Crystal record: ZrVC (P21/m)

This crystal was built from NbVC (P21/m; itself made from Nb2C by substitution) by replacing Nb by Zr.

Method
We optimised the atoms and lattice with plane-wave r2SCAN in our DFT code, keeping the symmetry. For comparison we relaxed it with the hybrid HSE06 (our DFT code).

Computing times, on virtual CPUs of a shared AMD EPYC server
Method | k-points | One run
r2SCAN (our DFT code) | 8×12×7 | 85 s on 1 CPU
r2SCAN+SOC (our DFT code) | 8×12×7 | 97 s on 2 CPUs
HSE06 (our DFT code) | 7×10×6 | 53 s on 4 CPUs
PBEsol+DMFT (w2dynamics) | 12×8×6 | not given
One run is the wall time to compute the 6-atom cell from scratch, at fixed geometry with those k-points, plus any analysis of its bands, orbitals and charges, which differs between methods. DMFT's k-points and times are for primitive cells, which can have fewer atoms, and one run covers its bands and all the iterations of its loop.

The formation energy's elemental references include diamond-cubic C. The plasma energy is the unscreened one, from the bands' slopes on the Fermi surface, which was sampled on a fine grid of its own, and not on the k-mesh. It is not the plasmon's energy, which is shifted by transitions between bands. Among metals that have been measured, Drude fits to optical data mostly come within 10% of such values for simple and noble metals. They are up to about 40% lower for transition metals and their compounds, and lower still for strongly correlated ones. The mean over directions is a root mean square. The product ρλ of resistivity and mean free path follows from the Fermi surface alone, which was sampled on a fine grid of its own, and not on the k-mesh. It assumes one mean free path λ for all electrons, and gives neither ρ nor λ by itself. The smaller it is, the less resistivity a thin film's or wire's surfaces add. As a guide to real films it is rough: among metals that have been measured, fits to resistivity against thickness match it for some, and are larger for most, at times tenfold. The mean over directions is a harmonic one. HSE06 tends to make a metal's bands too wide and its moments too large, so a GGA is often nearer to measurement.

Structure
The crystal is monoclinic (P21/m). Its primitive cell in POSCAR format:
ZrVC
1.0
5.1407 0 -0.309
0 3.0968 0
-0.3416 0 5.4078
C V Zr
2 2 2
Direct
0.0084 0.75 0.7336
0.9916 0.25 0.2664
0.2041 0.25 0.607
0.7959 0.75 0.393
0.2585 0.75 0.1139
0.7415 0.25 0.8861

Properties
Property | Method and value
Formation energy (eV/atom) | r2SCAN gives −0.519, HSE06 gives −0.531
Volume per atom (Å³) | r2SCAN gives 14.29, HSE06 gives 14.11
Drude plasma energy (mean over directions), in eV | r2SCAN gives 3.04
Resistivity times mean free path, ρλ (mean over directions), in 10⁻¹⁶ Ω m² | r2SCAN gives 14.6

It has no band gap in r2SCAN, and the states at the Fermi level are mainly V d and Zr d. It has none in HSE06 either. GAM in the program VASP disagrees on the formation energy, giving −0.035 eV/atom. Dynamical mean-field theory (PBEsol+DMFT in w2dynamics; U = 4.9 eV and J = 0.64 eV on V d) describes the paramagnet at 600 K. Such results depend on U and J. The paramagnet is a Fermi liquid. It has a mass enhancement of 1.2 and no large unscreened d moment.

Stability
At 0 K, PBEsol in our DFT code finds it unstable against strain, though HSE06 finds no imaginary vibration at the zone centre.